Relaxed structures: HfZrSi2O8

In HfZrSi2O8, one Si atom in 6 (site 2 of 2) was replaced by Al, Sb or Bi. All runs used one cell of 36 atoms, in which the atoms and the lattice relaxed.

Al substituting for Si (site 2 of 2) in HfZrSi2O8 (I-4m2), 1 in 6, spin-polarized, relaxed in PBEsol (VASP):
{"group": "I-4m2", "cell": {"a": 6.597, "c": 18.083}, "sites": [["Al", "2d", 0, 0.5, 0.75], ["Hf", "2b", 0, 0, 0.5], ["Hf", "4e", 0, 0, 0.1638], ["O", "8i", 0, 0.1826, 0.6062], ["O", "8i", 0, 0.1846, 0.2723], ["O", "8i", 0, 0.1848, 0.9408], ["O", "8i", 0, 0.3075, 0.8152], ["O", "8i", 0, 0.3131, 0.4768], ["O", "8i", 0, 0.315, 0.1428], ["Si", "2a", 0, 0, 0], ["Si", "4e", 0, 0, 0.3325], ["Si", "4f", 0, 0.5, 0.0826], ["Zr", "2c", 0, 0.5, 0.25], ["Zr", "4f", 0, 0.5, 0.5849]]}

Sb substituting for Si (site 2 of 2) in HfZrSi2O8 (I-4m2), 1 in 6, spin-polarized, relaxed in PBEsol (VASP):
36
Lattice="-6.6078 -0.0329 0.0609 -0.0329 -6.6078 0.0609 -3.3716 3.2033 9.148" pbc="T T T"
Si -3.313 -3.306 0.079
O -4.452 -0.089 0.388
O -2.041 0.024 0.486
O -4.539 -3.254 1.162
O -2.093 -3.329 1.17
Hf -6.626 -3.235 1.541
Si -3.299 -0.046 1.556
O -6.245 -5.262 1.745
O -6.602 -1.208 1.909
O -3.341 -5.439 2.732
O -3.346 -1.248 2.685
Zr -3.37 -3.334 3.119
Sb -6.962 0.258 3.119
O -7.872 -3.396 3.567
O -5.456 -3.358 3.553
O -5.496 -0.102 4.329
O -8.05 -0.492 4.554
Si -6.658 -3.405 4.682
Hf -3.469 -0.078 4.697
O -3.375 -4.611 5.069
O -3.45 -2.165 5.077
O -6.695 1.945 5.692
O -6.615 -2.252 5.851
Si -3.398 -3.391 6.159
Zr -6.718 -0.158 6.247
O -4.618 -0.055 6.563
O -8.794 -0.038 6.686
O -8.759 -3.404 7.291
O -4.606 -3.439 7.274
Hf -6.673 -3.435 7.724
Si -3.419 -0.049 7.663
O -6.637 1.106 8.112
O -6.704 -1.349 8.156
O -3.463 -1.282 8.7
O -3.413 1.151 8.762
Zr -9.951 -3.39 9.2

Bi substituting for Si (site 2 of 2) in HfZrSi2O8 (I-4m2), 1 in 6, spin-polarized, relaxed in PBEsol (VASP):
36
Lattice="-6.6129 0.041 -0.0667 0.041 -6.6138 0.0657 -3.2333 3.2351 9.1346" pbc="T T T"
Si -3.326 -3.272 0.004
O -2.183 -0.063 0.3
O -4.593 0.063 0.434
O -4.543 -3.29 1.101
O -2.099 -3.209 1.089
Hf -6.617 -3.122 1.383
Si -3.316 -0.018 1.486
O -7.046 -5.146 1.559
O -6.66 -1.126 1.739
O -3.271 -1.217 2.624
O -3.299 -5.409 2.666
Bi -6.168 0.428 2.999
Zr -3.24 -3.297 3.065
O -7.771 -3.286 3.438
O -5.351 -3.356 3.464
O -7.723 -0.063 4.258
O -5.13 -0.492 4.505
Si -6.574 -3.331 4.577
Hf -3.106 -0.06 4.683
O -3.231 -4.599 5.029
O -3.15 -2.155 5.043
O -6.534 2.004 5.563
O -6.62 -2.199 5.764
Si -3.214 -3.382 6.126
Zr -6.515 -0.1 6.147
O -8.615 0.009 6.477
O -4.445 0.031 6.609
O -8.62 -3.391 7.182
O -4.467 -3.357 7.192
Hf -6.553 -3.376 7.632
Si -3.208 -0.03 7.633
O -6.609 1.17 8.016
O -6.534 -1.289 8.072
O -3.148 -1.269 8.655
O -3.211 1.175 8.723
Zr -3.277 -3.338 9.118
